Computed properties of Zr3Ti3Ge2Si (P-62m)

The starting structure is a calculated one from the Open Quantum Materials Database.

How was it computed?
We optimised the atoms and lattice with plane-wave r2SCAN in our DFT code, keeping the symmetry. For comparison we relaxed it with the hybrid HSE06 (our DFT code) and PBEsol (our DFT code).

Computing times, on virtual CPUs of a shared AMD EPYC server
Method | k-points | One run
r2SCAN (our DFT code) | 5×5×8 | 48 s on 1 CPU
PBEsol (our DFT code) | 5×5×8 | 21 s on 1 CPU
OFR2 (VASP) | 5×5×8 | not given
r2SCAN+D3(BJ)+SOC (our DFT code) | 5×5×8 | 2.1 min on 1 CPU
HSE06 (our DFT code) | 5×5×8 | 80 s on 4 CPUs
PBEsol+DMFT (w2dynamics) | 10×6×6 | not given
One run is the wall time to compute the 9-atom cell from scratch, at fixed geometry with those k-points, plus any analysis of its bands, orbitals and charges, which differs between methods. DMFT's k-points and times are for primitive cells, which can have fewer atoms, and one run covers its bands and all the iterations of its loop.

The resistivity is only the part that phonons cause in a perfect, ordered crystal, by the Boltzmann equation with harmonic phonons and no thermal expansion. In tests, half of 74 compounds measured 1.1 to 2 times r2SCAN's value, or 1.2 to 2.1 times PBEsol's, in part from their defects. A quarter measured more, carbides often several times as much, and a few about a third less than was computed. The mean over directions is the inverse of the mean conductivity, and is near a polycrystal's value. HSE06 tends to make a metal's bands too wide and its moments too large, so a GGA is often nearer to measurement.

Where are the atoms?
The crystal is hexagonal (P-62m). Its primitive cell in POSCAR format:
Zr3Ti3Ge2Si
1.0
7.044 0 0
-3.522 6.1003 0
0 0 3.7593
Si Ti Ge Zr
1 3 2 3
Direct
0 0 0
0.7583 0 0.5
0.2417 0.2417 0.5
0 0.7583 0.5
0.3333 0.6667 0.5
0.6667 0.3333 0.5
0.4036 0 0
0.5964 0.5964 0
0 0.4036 0

What does the calculation predict?
Property | r2SCAN | HSE06 | PBEsol
Formation energy (eV/atom) | −0.860 | −0.887 | −0.853
Volume per atom (Å³) | 17.95 | 17.78 | 17.49
Resistivity from phonons at 300 K (mean over directions), in μΩ cm | 47 | n/a | 43
Bulk modulus (GPa) | n/a | n/a | 142

It has no band gap in r2SCAN, and the states at the Fermi level are mainly Ti d and Zr d. It has none in HSE06 either. Dynamical mean-field theory (PBEsol+DMFT in w2dynamics; U = 3.7 eV and J = 0.57 eV on Ti d) describes the paramagnet at 600 K. Such results depend on U and J. The paramagnet is a Fermi liquid. It has a mass enhancement of 1.1 and no large unscreened d moment.

What is known of its stability?
At 0 K, r2SCAN finds no imaginary vibration in a supercell of 144 atoms.